Tetragonal Al4P2BiSb from first principles

This crystal was derived from B4P2AsSb (P-4m2; itself made from BP by substitution) by replacing As by Bi, then replacing B by Al.

How was it computed?
The geometry is from r2SCAN (our DFT code, 500 eV cutoff) under symmetry constraints. Values from the hybrid HSE06 (our DFT code), PBEsol (our DFT code) and the machine-learned potential PET-OMAD-S follow a separate relaxation.

Computing times, on virtual CPUs of a shared AMD EPYC server
Method | k-points | One run
r2SCAN (our DFT code) | 7×7×2 | 30 s on 1 CPU
r2SCAN (VASP) | 7×7×2 | not given
PBEsol (our DFT code) | 7×7×2 | 17 s on 1 CPU
r2SCAN+rVV10 (VASP) | 7×7×2 | not given
MS0 (VASP) | 7×7×2 | not given
HSE06 (our DFT code) | 5×5×2 | 50 s on 1 CPU
HISS (our DFT code) | 5×5×2 | 61 s on 1 CPU
PET-OMAD-S | n/a | under 1 s on 1 CPU
One run is the wall time to compute the 8-atom cell from scratch, at fixed geometry with those k-points, plus any analysis of its bands, orbitals and charges, which differs between methods. Semilocal runs correct the energies, forces and stresses of HSE06 (our DFT code) and HISS (our DFT code) for a coarse k-mesh, and a single run's time leaves them out.

Spin-orbit coupling is left out of the properties listed below, though the crystal holds Bi and Sb. The formation energy's elemental references include orthorhombic P. The HSE06 k-mesh is coarse, which can put its gap about 0.1 eV off.

What does the calculation predict?
Property | r2SCAN | HSE06 | PBEsol | PET-OMAD-S
Band gap (eV) | 0.60 | 0.87 | 0.22 | n/a
Formation energy (eV/atom) | −0.345 | −0.353 | −0.206 | −0.209
Volume per atom (Å³) | 25.19 | 25.10 | 25.01 | 24.95
Bulk modulus (GPa) | n/a | n/a | 64 | 61
Harmonic-mean electron mass (m_e) | 0.257 | 0.250 | n/a | n/a
Shear modulus (GPa) | n/a | n/a | 33 | 29
Debye temperature from elasticity (K) | n/a | n/a | 322 | 301

In r2SCAN the gap is indirect.

What is known of its stability?
At 0 K, r2SCAN finds no imaginary vibration at the zone centre.

Where are the atoms?
{"space_group": "P-4m2 (No. 115)", "abc_angstrom": [4.137, 4.137, 11.776], "angles": [90, 90, 90], "sites": [["Al", "2g", 0, 0.5, 0.1439], ["Al", "2g", 0.5, 0, 0.3631], ["P", "2f", 0.5, 0.5, 0.2535], ["Bi", "1a", 0, 0, 0], ["Sb", "1d", 0, 0, 0.5]]}